Relaxed structures: Si3N4

In Si3N4, one N atom in 16 (site 4 of 4) was replaced by C, O or S. All runs used one cell of 28 atoms, in which the atoms and the lattice relaxed.

O substituting for N (site 4 of 4) in Si3N4 (P31c), 1 in 16, relaxed in PBEsol (VASP):
{"group": "P3", "cell": {"a": 7.801, "c": 5.636}, "sites": [["N", "1b", "1/3", "2/3", 0.4894], ["N", "1b", "1/3", "2/3", 0.9896], ["N", "1c", "2/3", "1/3", 0.1421], ["N", "3d", 0.0145, 0.3513, 0.2347], ["N", "3d", 0.0198, 0.3456, 0.7325], ["N", "3d", 0.287, 0.2755, 0.9692], ["N", "3d", 0.3744, 0.3211, 0.4663], ["O", "1a", 0, 0, 0.6477], ["Si", "3d", 0.0824, 0.5023, 0.4875], ["Si", "3d", 0.1682, 0.4149, 0.9889], ["Si", "3d", 0.2612, 0.1607, 0.6992], ["Si", "3d", 0.4155, 0.2359, 0.1961]]}
